Relaxed structures: TaW3Mo2

In TaW3Mo2, one W atom in 12 (next to 4 Mo and 4 W) was replaced by Fe or Bi. All runs used one cell of 24 atoms, in which the atoms and the lattice relaxed.

TaW3Mo2 (P4/mmm), relaxed in r2SCAN+rVV10:
{"group": "P4/mmm", "cell": {"a": 3.17, "c": 9.539}, "sites": [["Mo", "2h", 0.5, 0.5, 0.1713], ["Ta", "1a", 0, 0, 0], ["W", "1d", 0.5, 0.5, 0.5], ["W", "2g", 0, 0, 0.3339]]}

TaW3Mo2 (P4/mmm), relaxed in HISS:
{"group": "P4/mmm", "cell": {"a": 3.164, "c": 9.534}, "sites": [["Mo", "2h", 0.5, 0.5, 0.1724], ["Ta", "1a", 0, 0, 0], ["W", "1d", 0.5, 0.5, 0.5], ["W", "2g", 0, 0, 0.3334]]}

Fe substituting for W (next to 4 Mo and 4 W) in TaW3Mo2 (P4/mmm), 1 in 12, spin-polarized, relaxed in r2SCAN:
{"group": "I4mm", "cell": {"a": 6.342, "c": 19.061}, "sites": [["Fe", "2a", 0, 0, 0.1676], ["Mo", "8c", 0.2491, 0.2491, 0.0863], ["Mo", "8c", 0.2499, 0.2499, 0.9143], ["Ta", "2a", 0, 0, 0.0014], ["Ta", "2a", 0, 0, 0.499], ["Ta", "4b", 0, 0.5, 0.0005], ["W", "2a", 0, 0, 0.3315], ["W", "2a", 0, 0, 0.6668], ["W", "2a", 0, 0, 0.8335], ["W", "4b", 0, 0.5, 0.167], ["W", "4b", 0, 0.5, 0.3327], ["W", "8c", 0.2488, 0.2488, 0.2493]]}

Fe substituting for W (next to 4 Mo and 4 W) in TaW3Mo2 (P4/mmm), 1 in 12, spin-polarized, relaxed in PBEsol:
{"group": "I4mm", "cell": {"a": 6.303, "c": 18.943}, "sites": [["Fe", "2a", 0, 0, 0.1677], ["Mo", "8c", 0.2488, 0.2488, 0.0862], ["Mo", "8c", 0.2498, 0.2498, 0.9146], ["Ta", "2a", 0, 0, 0.0014], ["Ta", "2a", 0, 0, 0.4992], ["Ta", "4b", 0, 0.5, 0.0005], ["W", "2a", 0, 0, 0.3317], ["W", "2a", 0, 0, 0.6668], ["W", "2a", 0, 0, 0.8336], ["W", "4b", 0, 0.5, 0.1668], ["W", "4b", 0, 0.5, 0.3326], ["W", "8c", 0.2484, 0.2484, 0.2491]]}

Fe substituting for W (next to 4 Mo and 4 W) in TaW3Mo2 (P4/mmm), 1 in 12, spin-polarized, relaxed in r2SCAN+rVV10:
{"group": "I4mm", "cell": {"a": 6.326, "c": 19.013}, "sites": [["Fe", "2a", 0, 0, 0.1676], ["Mo", "8c", 0.249, 0.249, 0.0863], ["Mo", "8c", 0.2499, 0.2499, 0.9144], ["Ta", "2a", 0, 0, 0.0014], ["Ta", "2a", 0, 0, 0.4991], ["Ta", "4b", 0, 0.5, 0.0005], ["W", "2a", 0, 0, 0.3316], ["W", "2a", 0, 0, 0.6668], ["W", "2a", 0, 0, 0.8335], ["W", "4b", 0, 0.5, 0.167], ["W", "4b", 0, 0.5, 0.3327], ["W", "8c", 0.2487, 0.2487, 0.2493]]}

Bi substituting for W (next to 4 Mo and 4 W) in TaW3Mo2 (P4/mmm), 1 in 12, relaxed in r2SCAN:
{"group": "I4mm", "cell": {"a": 6.401, "c": 19.197}, "sites": [["Bi", "2a", 0, 0, 0.1647], ["Mo", "8c", 0.243, 0.243, 0.5835], ["Mo", "8c", 0.2498, 0.2498, 0.4146], ["Ta", "2a", 0, 0, 0.0003], ["Ta", "2a", 0, 0, 0.4976], ["Ta", "4b", 0, 0.5, 0.4996], ["W", "2a", 0, 0, 0.3325], ["W", "2a", 0, 0, 0.6668], ["W", "2a", 0, 0, 0.8347], ["W", "4b", 0, 0.5, 0.1674], ["W", "4b", 0, 0.5, 0.3339], ["W", "8c", 0.2438, 0.2438, 0.7523]]}

Bi substituting for W (next to 4 Mo and 4 W) in TaW3Mo2 (P4/mmm), 1 in 12, relaxed in PBEsol:
{"group": "I4mm", "cell": {"a": 6.365, "c": 19.09}, "sites": [["Bi", "2a", 0, 0, 0.1645], ["Mo", "8c", 0.2429, 0.2429, 0.5832], ["Mo", "8c", 0.2499, 0.2499, 0.4148], ["Ta", "2a", 0, 0, 0.0002], ["Ta", "2a", 0, 0, 0.4975], ["Ta", "4b", 0, 0.5, 0.4996], ["W", "2a", 0, 0, 0.3329], ["W", "2a", 0, 0, 0.6667], ["W", "2a", 0, 0, 0.8349], ["W", "4b", 0, 0.5, 0.1673], ["W", "4b", 0, 0.5, 0.334], ["W", "8c", 0.244, 0.244, 0.7523]]}

Bi substituting for W (next to 4 Mo and 4 W) in TaW3Mo2 (P4/mmm), 1 in 12, relaxed in r2SCAN+rVV10:
{"group": "I4mm", "cell": {"a": 6.385, "c": 19.148}, "sites": [["Bi", "2a", 0, 0, 0.1647], ["Mo", "8c", 0.2431, 0.2431, 0.5835], ["Mo", "8c", 0.2499, 0.2499, 0.4146], ["Ta", "2a", 0, 0, 0.0004], ["Ta", "2a", 0, 0, 0.4976], ["Ta", "4b", 0, 0.5, 0.4996], ["W", "2a", 0, 0, 0.3324], ["W", "2a", 0, 0, 0.6668], ["W", "2a", 0, 0, 0.8348], ["W", "4b", 0, 0.5, 0.1674], ["W", "4b", 0, 0.5, 0.3339], ["W", "8c", 0.2439, 0.2439, 0.7523]]}

Bi substituting for W (next to 4 Mo and 4 W) in TaW3Mo2 (P4/mmm), 1 in 12, relaxed in HISS:
{"group": "I4mm", "cell": {"a": 6.37, "c": 19.109}, "sites": [["Bi", "2a", 0, 0, 0.1646], ["Mo", "8c", 0.2433, 0.2433, 0.5841], ["Mo", "8c", 0.2499, 0.2499, 0.4141], ["Ta", "2a", 0, 0, 0.0012], ["Ta", "2a", 0, 0, 0.4978], ["Ta", "4b", 0, 0.5, 0.4997], ["W", "2a", 0, 0, 0.3321], ["W", "2a", 0, 0, 0.6664], ["W", "2a", 0, 0, 0.835], ["W", "4b", 0, 0.5, 0.167], ["W", "4b", 0, 0.5, 0.3341], ["W", "8c", 0.244, 0.244, 0.7522]]}

Bi substituting for W (next to 4 Mo and 4 W) in TaW3Mo2 (P4/mmm), 1 in 12, relaxed in HSE06:
{"group": "I4mm", "cell": {"a": 6.383, "c": 19.143}, "sites": [["Bi", "2a", 0, 0, 0.1646], ["Mo", "8c", 0.2431, 0.2431, 0.5838], ["Mo", "8c", 0.2498, 0.2498, 0.4143], ["Ta", "2a", 0, 0, 0.0007], ["Ta", "2a", 0, 0, 0.4979], ["Ta", "4b", 0, 0.5, 0.4997], ["W", "2a", 0, 0, 0.3325], ["W", "2a", 0, 0, 0.6665], ["W", "2a", 0, 0, 0.8348], ["W", "4b", 0, 0.5, 0.1671], ["W", "4b", 0, 0.5, 0.3341], ["W", "8c", 0.2439, 0.2439, 0.7522]]}
